Relaxed structures: In3Ga5N8

In In3Ga5N8, one Ga atom in 15 (site 3 of 5) was replaced by Al, Mn or Cd. All runs used one cell of 48 atoms, in which the atoms and the lattice relaxed.

In3Ga5N8 (P3m1), relaxed in r2SCAN (VASP):
{"group": "P3m1", "cell": {"a": 3.318, "c": 21.769}, "sites": [["Ga", "1b", "1/3", "2/3", 0.1281], ["Ga", "1b", "1/3", "2/3", 0.3625], ["Ga", "1c", "2/3", "1/3", 0.0107], ["Ga", "1c", "2/3", "1/3", 0.2454], ["Ga", "1c", "2/3", "1/3", 0.7555], ["In", "1b", "1/3", "2/3", 0.6278], ["In", "1b", "1/3", "2/3", 0.8829], ["In", "1c", "2/3", "1/3", 0.4898], ["N", "1b", "1/3", "2/3", 0.2176], ["N", "1b", "1/3", "2/3", 0.451], ["N", "1b", "1/3", "2/3", 0.7279], ["N", "1b", "1/3", "2/3", 0.983], ["N", "1c", "2/3", "1/3", 0.1003], ["N", "1c", "2/3", "1/3", 0.3349], ["N", "1c", "2/3", "1/3", 0.5884], ["N", "1c", "2/3", "1/3", 0.8441]]}

In3Ga5N8 (P3m1), relaxed in PBEsol (VASP):
{"group": "P3m1", "cell": {"a": 3.308, "c": 21.729}, "sites": [["Ga", "1b", "1/3", "2/3", 0.6374], ["Ga", "1b", "1/3", "2/3", 0.872], ["Ga", "1c", "2/3", "1/3", 0.2445], ["Ga", "1c", "2/3", "1/3", 0.7546], ["Ga", "1c", "2/3", "1/3", 0.9894], ["In", "1b", "1/3", "2/3", 0.117], ["In", "1b", "1/3", "2/3", 0.372], ["In", "1c", "2/3", "1/3", 0.51], ["N", "1b", "1/3", "2/3", 0.017], ["N", "1b", "1/3", "2/3", 0.272], ["N", "1b", "1/3", "2/3", 0.5489], ["N", "1b", "1/3", "2/3", 0.7825], ["N", "1c", "2/3", "1/3", 0.156], ["N", "1c", "2/3", "1/3", 0.4116], ["N", "1c", "2/3", "1/3", 0.6651], ["N", "1c", "2/3", "1/3", 0.8998]]}

Al substituting for Ga (site 3 of 5) in In3Ga5N8 (P3m1), 1 in 15, relaxed in r2SCAN (VASP):
{"group": "P31m", "cell": {"a": 5.739, "c": 21.745}, "sites": [["Al", "1a", 0, 0, 0.3625], ["Ga", "1a", 0, 0, 0.1283], ["Ga", "2b", "1/3", "2/3", 0.1286], ["Ga", "2b", "1/3", "2/3", 0.3625], ["Ga", "3c", 0, 0.6665, 0.7553], ["Ga", "3c", 0, 0.6665, 0.011], ["Ga", "3c", 0, 0.6676, 0.2461], ["In", "1a", 0, 0, 0.6278], ["In", "1a", 0, 0, 0.8829], ["In", "2b", "1/3", "2/3", 0.6272], ["In", "2b", "1/3", "2/3", 0.883], ["In", "3c", 0, 0.669, 0.4891], ["N", "1a", 0, 0, 0.2177], ["N", "1a", 0, 0, 0.4483], ["N", "1a", 0, 0, 0.7278], ["N", "1a", 0, 0, 0.9832], ["N", "2b", "1/3", "2/3", 0.2184], ["N", "2b", "1/3", "2/3", 0.451], ["N", "2b", "1/3", "2/3", 0.7275], ["N", "2b", "1/3", "2/3", 0.9831], ["N", "3c", 0, 0.6664, 0.1007], ["N", "3c", 0, 0.6666, 0.8439], ["N", "3c", 0, 0.6674, 0.5878], ["N", "3c", 0, 0.6752, 0.3357]]}

Al substituting for Ga (site 3 of 5) in In3Ga5N8 (P3m1), 1 in 15, relaxed in PBEsol (VASP):
{"group": "P31m", "cell": {"a": 5.724, "c": 21.711}, "sites": [["Al", "1a", 0, 0, 0.3623], ["Ga", "1a", 0, 0, 0.1282], ["Ga", "2b", "1/3", "2/3", 0.1285], ["Ga", "2b", "1/3", "2/3", 0.3626], ["Ga", "3c", 0, 0.6665, 0.7553], ["Ga", "3c", 0, 0.6666, 0.0108], ["Ga", "3c", 0, 0.6672, 0.246], ["In", "1a", 0, 0, 0.628], ["In", "1a", 0, 0, 0.883], ["In", "2b", "1/3", "2/3", 0.6274], ["In", "2b", "1/3", "2/3", 0.8831], ["In", "3c", 0, 0.6689, 0.4894], ["N", "1a", 0, 0, 0.2177], ["N", "1a", 0, 0, 0.4485], ["N", "1a", 0, 0, 0.7279], ["N", "1a", 0, 0, 0.9831], ["N", "2b", "1/3", "2/3", 0.2182], ["N", "2b", "1/3", "2/3", 0.4511], ["N", "2b", "1/3", "2/3", 0.7276], ["N", "2b", "1/3", "2/3", 0.9831], ["N", "3c", 0, 0.6665, 0.1005], ["N", "3c", 0, 0.6666, 0.8439], ["N", "3c", 0, 0.6674, 0.5879], ["N", "3c", 0, 0.6738, 0.3356]]}

Mn substituting for Ga (site 3 of 5) in In3Ga5N8 (P3m1), 1 in 15, spin-polarized, relaxed in r2SCAN (VASP):
{"group": "P31m", "cell": {"a": 5.765, "c": 21.673}, "sites": [["Ga", "1a", 0, 0, 0.1292], ["Ga", "2b", "1/3", "2/3", 0.1284], ["Ga", "2b", "1/3", "2/3", 0.3626], ["Ga", "3c", 0, 0.6638, 0.2464], ["Ga", "3c", 0, 0.666, 0.7552], ["Ga", "3c", 0, 0.6672, 0.0111], ["In", "1a", 0, 0, 0.6281], ["In", "1a", 0, 0, 0.8826], ["In", "2b", "1/3", "2/3", 0.6266], ["In", "2b", "1/3", "2/3", 0.883], ["In", "3c", 0, 0.6675, 0.4886], ["Mn", "1a", 0, 0, 0.3598], ["N", "1a", 0, 0, 0.2198], ["N", "1a", 0, 0, 0.4465], ["N", "1a", 0, 0, 0.7281], ["N", "1a", 0, 0, 0.9832], ["N", "2b", "1/3", "2/3", 0.2182], ["N", "2b", "1/3", "2/3", 0.4517], ["N", "2b", "1/3", "2/3", 0.7272], ["N", "2b", "1/3", "2/3", 0.9836], ["N", "3c", 0, 0.6563, 0.3361], ["N", "3c", 0, 0.6662, 0.8441], ["N", "3c", 0, 0.6673, 0.1011], ["N", "3c", 0, 0.6688, 0.5875]]}

Mn substituting for Ga (site 3 of 5) in In3Ga5N8 (P3m1), 1 in 15, spin-polarized, relaxed in PBEsol (VASP):
{"group": "P31m", "cell": {"a": 5.741, "c": 21.659}, "sites": [["Ga", "1a", 0, 0, 0.1287], ["Ga", "2b", "1/3", "2/3", 0.1283], ["Ga", "2b", "1/3", "2/3", 0.3628], ["Ga", "3c", 0, 0.665, 0.2462], ["Ga", "3c", 0, 0.6661, 0.7553], ["Ga", "3c", 0, 0.667, 0.0109], ["In", "1a", 0, 0, 0.6284], ["In", "1a", 0, 0, 0.8829], ["In", "2b", "1/3", "2/3", 0.627], ["In", "2b", "1/3", "2/3", 0.8832], ["In", "3c", 0, 0.6686, 0.4891], ["Mn", "1a", 0, 0, 0.3596], ["N", "1a", 0, 0, 0.2191], ["N", "1a", 0, 0, 0.4455], ["N", "1a", 0, 0, 0.7282], ["N", "1a", 0, 0, 0.9833], ["N", "2b", "1/3", "2/3", 0.2183], ["N", "2b", "1/3", "2/3", 0.4515], ["N", "2b", "1/3", "2/3", 0.7273], ["N", "2b", "1/3", "2/3", 0.9835], ["N", "3c", 0, 0.6613, 0.3362], ["N", "3c", 0, 0.6663, 0.844], ["N", "3c", 0, 0.667, 0.101], ["N", "3c", 0, 0.6687, 0.5875]]}

Cd substituting for Ga (site 3 of 5) in In3Ga5N8 (P3m1), 1 in 15, relaxed in r2SCAN (VASP):
{"group": "P31m", "cell": {"a": 5.774, "c": 21.883}, "sites": [["Cd", "1a", 0, 0, 0.3607], ["Ga", "1a", 0, 0, 0.1278], ["Ga", "2b", "1/3", "2/3", 0.1257], ["Ga", "2b", "1/3", "2/3", 0.3619], ["Ga", "3c", 0, 0.6596, 0.2433], ["Ga", "3c", 0, 0.6676, 0.01], ["Ga", "3c", 0, 0.6677, 0.7566], ["In", "1a", 0, 0, 0.6277], ["In", "1a", 0, 0, 0.883], ["In", "2b", "1/3", "2/3", 0.6306], ["In", "2b", "1/3", "2/3", 0.8829], ["In", "3c", 0, 0.6615, 0.4924], ["N", "1a", 0, 0, 0.2178], ["N", "1a", 0, 0, 0.4614], ["N", "1a", 0, 0, 0.7281], ["N", "1a", 0, 0, 0.9822], ["N", "2b", "1/3", "2/3", 0.2141], ["N", "2b", "1/3", "2/3", 0.4514], ["N", "2b", "1/3", "2/3", 0.7297], ["N", "2b", "1/3", "2/3", 0.9824], ["N", "3c", 0, 0.6283, 0.3313], ["N", "3c", 0, 0.6628, 0.5908], ["N", "3c", 0, 0.667, 0.8446], ["N", "3c", 0, 0.668, 0.0989]]}

Cd substituting for Ga (site 3 of 5) in In3Ga5N8 (P3m1), 1 in 15, relaxed in PBEsol (VASP):
{"group": "P31m", "cell": {"a": 5.756, "c": 21.845}, "sites": [["Cd", "1a", 0, 0, 0.3606], ["Ga", "1a", 0, 0, 0.1277], ["Ga", "2b", "1/3", "2/3", 0.1258], ["Ga", "2b", "1/3", "2/3", 0.362], ["Ga", "3c", 0, 0.6599, 0.2435], ["Ga", "3c", 0, 0.6675, 0.0098], ["Ga", "3c", 0, 0.6676, 0.7565], ["In", "1a", 0, 0, 0.6279], ["In", "1a", 0, 0, 0.8831], ["In", "2b", "1/3", "2/3", 0.6307], ["In", "2b", "1/3", "2/3", 0.883], ["In", "3c", 0, 0.6618, 0.4925], ["N", "1a", 0, 0, 0.2177], ["N", "1a", 0, 0, 0.4608], ["N", "1a", 0, 0, 0.7281], ["N", "1a", 0, 0, 0.9822], ["N", "2b", "1/3", "2/3", 0.2142], ["N", "2b", "1/3", "2/3", 0.4514], ["N", "2b", "1/3", "2/3", 0.7297], ["N", "2b", "1/3", "2/3", 0.9824], ["N", "3c", 0, 0.6291, 0.3315], ["N", "3c", 0, 0.663, 0.5907], ["N", "3c", 0, 0.6669, 0.8445], ["N", "3c", 0, 0.6679, 0.0988]]}
